PbSi3Ge4 (P-4m2)

PbSi3Ge4 was derived from SnSi3Ge4 (P-4m2; itself made from SiGe by substitution) by replacing Sn by Pb.

We optimised the atoms and lattice with plane-wave PBEsol in GPAW, keeping the symmetry. For comparison we relaxed it with the machine-learned potential MACE-MPA-0 and PW91 (VASP).

Computing times, on virtual CPUs of a shared server
Method | k-points | One run
PBEsol (GPAW) | 10×10×4 | 4.4 min on 2 CPUs
PW91 (VASP) | 10×10×4 | not given
SCAN (VASP) | 10×10×4 | not given
MACE-MPA-0 | n/a | under 1 s on 1 CPU
One run is the wall time to compute the 8-atom cell from scratch, at fixed geometry with those k-points, plus any analysis of its bands, orbitals and charges, which differs between methods.

The density of states is a broadened average over interpolated bands, and can be 20% or more from the value at the Fermi level itself. The orbitals' densities at the program's own Fermi level add up to more than the PBEsol density of states. Two such values in three are over 10% too low, and some by half.

The crystal is tetragonal (P-4m2). Its primitive cell in POSCAR format:
PbSi3Ge4
1.0
4.036 0 0
0 4.036 0
0 0 11.5644
Si Ge Pb
3 4 1
Direct
0 0 0.7643
0.5 0.5 0
0 0 0.2357
0 0.5 0.8823
0.5 0 0.1177
0 0.5 0.3514
0.5 0 0.6486
0.5 0.5 0.5

Property | PBEsol | MACE-MPA-0 | PW91
Formation energy (eV/atom) | 0.135 | 0.124 | 0.149
Volume per atom (Å³) | 23.55 | 23.87 | 24.60
Bulk modulus (GPa) | n/a | 57 | n/a
Density of states at E_F (states/eV per atom) | 0.06 | n/a | 0.07

It has no band gap in PBEsol.

At 0 K, MACE-MPA-0 finds no imaginary vibration in a supercell of 32 atoms. In PBEsol it is unstable against its elements.